Relaxed structures: TaSi2

In TaSi2, one Ta atom in 9 was replaced by Ti, V or W. All runs used one cell of 27 atoms, in which the atoms and the lattice relaxed.

TaSi2 (P3112), relaxed in r2SCAN (VASP):
{"group": "P3_112", "cell": {"a": 4.781, "c": 6.56}, "sites": [["Si", "3b", 0.0169, 0.5085, 0.5], ["Si", "3b", 0.175, 0.35, "1/6"], ["Ta", "3b", 0.3335, 0.1668, 0.5]]}

Ti substituting for Ta in TaSi2 (P3112), 1 in 9, relaxed in r2SCAN (VASP):
27
Lattice="4.7705 0 6.5564 -2.3857 4.1383 6.5567 -2.3857 -4.1383 6.5567" pbc="T T T"
Ta -1.191 -2.07 4.375
Si 1.134 -0.652 4.371
Si -1.134 0.656 4.37
Si -2.372 -2.842 6.559
Si 0 -1.309 6.557
Ta 2.391 -0.001 6.559
Si 0 1.312 6.557
Si -2.369 2.84 6.557
Si -1.225 -3.483 8.726
Ta 1.19 -2.07 8.738
Si -1.134 -0.652 8.742
Si 3.638 -0.66 8.745
Si 1.133 0.656 8.743
Ta -1.187 2.07 8.746
Si 1.253 -3.484 10.925
Ta -1.199 -2.068 10.924
Si -3.612 -0.654 10.944
Si 1.132 -0.66 10.925
Si -1.161 0.655 10.944
Ta 1.195 2.07 10.928
Si -0.017 -1.298 13.113
Ti -2.386 0.001 13.113
Ta 2.379 -0.001 13.11
Si -0.014 1.296 13.111
Ta 1.189 -2.069 15.299
Si -1.16 -0.654 15.283
Si 1.131 0.654 15.302

Ti substituting for Ta in TaSi2 (P3112), 1 in 9, relaxed in PBEsol (VASP):
27
Lattice="4.7501 0 6.5579 -2.3755 4.1209 6.5582 -2.3755 -4.1209 6.5582" pbc="T T T"
Ta -1.186 -2.061 4.376
Si 1.136 -0.653 4.372
Si -1.136 0.658 4.371
Si -2.361 -2.821 6.56
Si 0 -1.316 6.558
Ta 2.381 -0.001 6.56
Si 0 1.318 6.558
Si -2.358 2.819 6.559
Si -1.212 -3.465 8.725
Ta 1.186 -2.061 8.741
Si -1.137 -0.653 8.745
Si 3.616 -0.661 8.747
Si 1.135 0.658 8.745
Ta -1.183 2.061 8.749
Si 1.241 -3.466 10.927
Ta -1.193 -2.06 10.926
Si -3.589 -0.655 10.948
Si 1.134 -0.661 10.928
Si -1.164 0.656 10.95
Ta 1.19 2.061 10.93
Si -0.018 -1.302 13.115
Ti -2.376 0.001 13.116
Ta 2.369 -0.001 13.114
Si -0.015 1.3 13.115
Ta 1.185 -2.06 15.302
Si -1.163 -0.655 15.285
Si 1.133 0.655 15.306

V substituting for Ta in TaSi2 (P3112), 1 in 9, relaxed in r2SCAN (VASP):
27
Lattice="4.7471 0 6.5383 -2.3735 4.13 6.5382 -2.3735 -4.13 6.5382" pbc="T T T"
Ta -1.193 -2.059 4.348
Si 1.126 -0.651 4.358
Si -1.124 0.662 4.357
Si -2.339 -2.838 6.536
Si 0 -1.331 6.538
Ta 2.377 0 6.538
Si 0 1.332 6.538
Si -2.335 2.837 6.543
Si -1.206 -3.493 8.672
Ta 1.193 -2.059 8.729
Si -1.126 -0.651 8.718
Si 3.626 -0.648 8.714
Si 1.125 0.662 8.72
Ta -1.193 2.054 8.733
Si 1.253 -3.485 10.896
Ta -1.181 -2.076 10.882
Si -3.584 -0.644 10.936
Si 1.121 -0.648 10.901
Si -1.168 0.637 10.943
Ta 1.185 2.071 10.907
Si -0.039 -1.293 13.072
V -2.373 -0.001 13.076
Ta 2.37 0 13.077
Si -0.034 1.292 13.079
Ta 1.189 -2.059 15.246
Si -1.163 -0.644 15.217
Si 1.121 0.645 15.257

V substituting for Ta in TaSi2 (P3112), 1 in 9, relaxed in PBEsol (VASP):
27
Lattice="4.7308 0 6.5384 -2.3653 4.1141 6.5383 -2.3653 -4.1141 6.5383" pbc="T T T"
Ta -1.189 -2.052 4.348
Si 1.128 -0.652 4.358
Si -1.128 0.662 4.357
Si -2.333 -2.818 6.535
Si 0 -1.335 6.538
Ta 2.369 0 6.538
Si 0 1.336 6.538
Si -2.328 2.817 6.543
Si -1.197 -3.474 8.671
Ta 1.189 -2.052 8.729
Si -1.128 -0.652 8.719
Si 3.606 -0.65 8.714
Si 1.128 0.662 8.72
Ta -1.189 2.046 8.733
Si 1.242 -3.467 10.895
Ta -1.176 -2.068 10.882
Si 1.125 -0.65 10.901
Si -3.566 -0.646 10.937
Si -1.169 0.64 10.944
Ta 1.181 2.063 10.907
Si -0.037 -1.297 13.072
V -2.365 -0.001 13.077
Ta 2.362 0 13.077
Si -0.032 1.296 13.08
Ta 1.184 -2.051 15.247
Si -1.164 -0.646 15.216
Si 1.124 0.647 15.258

W substituting for Ta in TaSi2 (P3112), 1 in 9, relaxed in r2SCAN (VASP):
27
Lattice="4.7568 0 6.5476 -2.378 4.1345 6.5473 -2.378 -4.1345 6.5473" pbc="T T T"
Ta -1.201 -2.059 4.348
Si 1.129 -0.656 4.364
Si -1.126 0.664 4.363
Si -2.364 -2.825 6.541
Si 0 -1.328 6.547
Ta -2.375 0 6.549
Ta 2.375 0 6.546
Si 0 1.325 6.547
Si -2.362 2.827 6.554
Si -1.241 -3.495 8.715
Ta 1.202 -2.059 8.747
Si -1.129 -0.656 8.731
Si 3.628 -0.646 8.726
Si 1.127 0.664 8.732
Ta -1.204 2.053 8.741
Si 1.249 -3.488 10.913
Ta -1.173 -2.081 10.901
Si -3.618 -0.649 10.923
Si 1.129 -0.646 10.917
Si -1.137 0.64 10.927
Ta 1.187 2.073 10.926
Si -0.016 -1.308 13.088
W -2.378 0.001 13.095
Si -0.013 1.309 13.101
Ta 1.192 -2.062 15.263
Si -1.137 -0.649 15.266
Si 1.131 0.646 15.277

W substituting for Ta in TaSi2 (P3112), 1 in 9, relaxed in PBEsol (VASP):
27
Lattice="4.7418 0 6.547 -2.3706 4.119 6.5468 -2.3706 -4.119 6.5468" pbc="T T T"
Ta -1.196 -2.052 4.349
Si 1.132 -0.658 4.364
Si -1.13 0.664 4.363
Si -2.358 -2.807 6.54
Si 0 -1.329 6.547
Ta -2.368 0 6.549
Ta 2.368 0 6.545
Si 0 1.326 6.547
Si -2.356 2.809 6.553
Si -1.232 -3.476 8.714
Ta 1.197 -2.052 8.745
Si -1.132 -0.658 8.73
Si 3.61 -0.648 8.725
Si 1.13 0.664 8.731
Ta -1.199 2.047 8.739
Si 1.238 -3.47 10.912
Ta -1.171 -2.072 10.901
Si -3.602 -0.651 10.923
Si 1.132 -0.648 10.916
Si -1.138 0.643 10.927
Ta 1.184 2.065 10.925
Si -0.014 -1.31 13.088
W -2.37 0.001 13.094
Si -0.012 1.312 13.1
Ta 1.188 -2.054 15.263
Si -1.139 -0.651 15.265
Si 1.134 0.649 15.276
